Relaxed structures: Pd

In pure Pd, every Pd atom was replaced by Co, Ir or Pt. Each began in the structure of Pd, and the atoms and the lattice relaxed within its symmetry.

Pd (Fm-3m), relaxed in vdW-DF-cx (VASP):
{"group": "Fm-3m", "cell": {"a": 3.881}, "sites": [["Pd", "4a", 0, 0, 0]]}

Co (Fm-3m), spin-polarized, relaxed in vdW-DF-cx (VASP):
{"group": "Fm-3m", "cell": {"a": 3.468}, "sites": [["Co", "4a", 0, 0, 0]]}

Ir (Fm-3m), relaxed in vdW-DF-cx (VASP):
{"group": "Fm-3m", "cell": {"a": 3.845}, "sites": [["Ir", "4a", 0, 0, 0]]}

Pt (Fm-3m), relaxed in vdW-DF-cx (VASP):
{"group": "Fm-3m", "cell": {"a": 3.93}, "sites": [["Pt", "4a", 0, 0, 0]]}
